Relaxed structures: Ta3NbC4

In Ta3NbC4, every Nb atom was replaced by Mo or Hf. Each began in the structure of Ta3NbC4, and the atoms and the lattice relaxed within its symmetry.

Ta3NbC4 (Pm-3m), relaxed in AM05 (SIESTA):
{"group": "Pm-3m", "cell": {"a": 4.439}, "sites": [["C", "1b", 0.5, 0.5, 0.5], ["C", "3d", 0, 0, 0.5], ["Nb", "1a", 0, 0, 0], ["Ta", "3c", 0, 0.5, 0.5]]}

Ta3MoC4 (Pm-3m), relaxed in AM05 (SIESTA):
{"group": "Pm-3m", "cell": {"a": 4.411}, "sites": [["C", "1b", 0.5, 0.5, 0.5], ["C", "3d", 0, 0, 0.5], ["Mo", "1a", 0, 0, 0], ["Ta", "3c", 0, 0.5, 0.5]]}

HfTa3C4 (Pm-3m), relaxed in PBE (VASP):
{"group": "Pm-3m", "cell": {"a": 4.514}, "sites": [["C", "1b", 0.5, 0.5, 0.5], ["C", "3d", 0, 0, 0.5], ["Hf", "1a", 0, 0, 0], ["Ta", "3c", 0, 0.5, 0.5]]}

HfTa3C4 (Pm-3m), relaxed in AM05 (SIESTA):
{"group": "Pm-3m", "cell": {"a": 4.471}, "sites": [["C", "1b", 0.5, 0.5, 0.5], ["C", "3d", 0, 0, 0.5], ["Hf", "1a", 0, 0, 0], ["Ta", "3c", 0, 0.5, 0.5]]}

HfTa3C4 (Pm-3m), held on the lattice of Ta3NbC4, relaxed in PBE (VASP):
{"group": "Pm-3m", "cell": {"a": 4.48}, "sites": [["C", "1b", 0.5, 0.5, 0.5], ["C", "3d", 0, 0, 0.5], ["Hf", "1a", 0, 0, 0], ["Ta", "3c", 0, 0.5, 0.5]]}

HfTa3C4 (Pm-3m), held on the lattice of Ta3NbC4, relaxed in AM05 (SIESTA):
{"group": "Pm-3m", "cell": {"a": 4.439}, "sites": [["C", "1b", 0.5, 0.5, 0.5], ["C", "3d", 0, 0, 0.5], ["Hf", "1a", 0, 0, 0], ["Ta", "3c", 0, 0.5, 0.5]]}
